Tetragonal BeZn4Se5 from first principles

The starting structure is that of CdZn4Se5 (I-4m2), with Cd replaced by Be.

How was it computed?
Structure relaxed by PBE in the program VASP. Relaxed separately: the machine-learned potential PET-OMat-S.

Computing times, on virtual CPUs of a shared server
Method | k-points | One run
PBE (VASP) | 7×7×7 | 4.2 min on 1 CPU
PET-OMat-S | n/a | under 1 s on 1 CPU
One run is the wall time to compute the 10-atom cell from scratch, at fixed geometry with those k-points, plus any analysis of its bands, orbitals and charges, which differs between methods.

Where are the atoms?
The crystal is tetragonal (I-4m2). Its primitive cell in extended XYZ format, in Å:
10
Lattice="0 -3.9659 0 -3.9659 0 0 1.983 -1.983 -14.165" pbc="T T T"
Be -1.983 -1.983 0
Zn 0 -3.966 -2.673
Zn -1.983 -1.983 -5.613
Zn 0 -3.966 -8.552
Zn -1.983 -1.983 -11.492
Se 0 -1.983 -7.083
Se -1.983 -3.966 -10.023
Se 0 -1.983 -12.975
Se 0 -1.983 -1.19
Se -1.983 -3.966 -4.142

Be has 4 Se at 2.31 Å; Zn has 4 Se at 2.47 to 2.48 Å.

What does the calculation predict?
Property | Method and value
Band gap (eV) | PBE gives 1.51
Formation energy (eV/atom) | PBE gives −0.704, PET-OMat-S gives −0.711
Volume per atom (Å³) | PBE gives 22.28, PET-OMat-S gives 22.30
Bulk modulus (GPa) | PBE gives 61, PET-OMat-S gives 59
Harmonic-mean electron mass (m_e) | PBE gives 0.121
Harmonic-mean hole mass (m_e) | PBE gives 0.27
Shear modulus (GPa) | PBE gives 30, PET-OMat-S gives 30
Debye temperature from elasticity (K) | PBE gives 292, PET-OMat-S gives 291
Highest TO phonon at Γ (cm⁻¹) | PBE gives 489, PET-OMat-S gives 493

In PBE the gap is direct; the valence edge is mainly Se p; the conduction edge is mainly Zn s and Se s.

What is known of its stability?
At 0 K, PBE finds no imaginary vibration at the zone centre.